Orthorhombic GaBi3Se2Te4 from first principles

GaBi3Se2Te4 was derived from InSb3Se2Te4 (Imm2; itself made from Sb2Te3 by substitution) by replacing Sb by Bi, then replacing In by Ga.

r2SCAN: meta-GGA DFT (VASP), gave the structure
PBEsol: plane-wave DFT (VASP), relaxed for itself
PET-MAD-S 1.6: machine-learned potential, relaxed for itself

Computing times, on virtual CPUs of a shared Intel Xeon server
Method | k-points | One run
r2SCAN (VASP) | 8×8×8 | 4.6 min on 8 CPUs
PBEsol (VASP) | 8×8×8 | 2.5 min on 6 CPUs
PET-MAD-S 1.6 | n/a | under 1 s on 1 CPU
One run is the wall time to compute the 10-atom cell from scratch, at fixed geometry with those k-points, plus any analysis of its bands, orbitals and charges, which differs between methods.

A machine-learned potential finds that this structure, once disturbed, distorts and gains at least 95 meV per atom. The density of states is a broadened average over interpolated bands, and can be 20% or more from the value at the Fermi level itself.

The crystal is orthorhombic (Imm2). Its primitive cell in extended XYZ format, in Å:
10
Lattice="-4.2962 0 0 0 6.2296 0 2.1481 -3.1148 -11.5872" pbc="T T T"
Se 0 0 -2.607
Se -2.148 3.115 -0.007
Ga -2.148 0 -4.201
Bi 0 3.115 -2.311
Bi -2.148 0 -9.406
Bi 0 3.115 -6.986
Te -2.148 3.115 -9.198
Te 0 0 -7.161
Te -2.148 3.115 -4.47
Te -2.148 0 -0.003

At 0 K, PET-MAD-S 1.6 finds it unstable, with imaginary vibration at the zone centre (down to 59i cm⁻¹).

Property | r2SCAN | PBEsol | PET-MAD-S 1.6
Formation energy (eV/atom) | −0.080 | −0.098 | −0.112
Volume per atom (Å³) | 31.01 | 29.02 | 30.49
Density of states at E_F (states/eV per atom) | 0.49 | 0.57 | n/a

It has no band gap in r2SCAN, and the states at the Fermi level are mainly Bi p and Te p. The tight-binding model GFN1-xTB has no result, as it failed a test of convergence.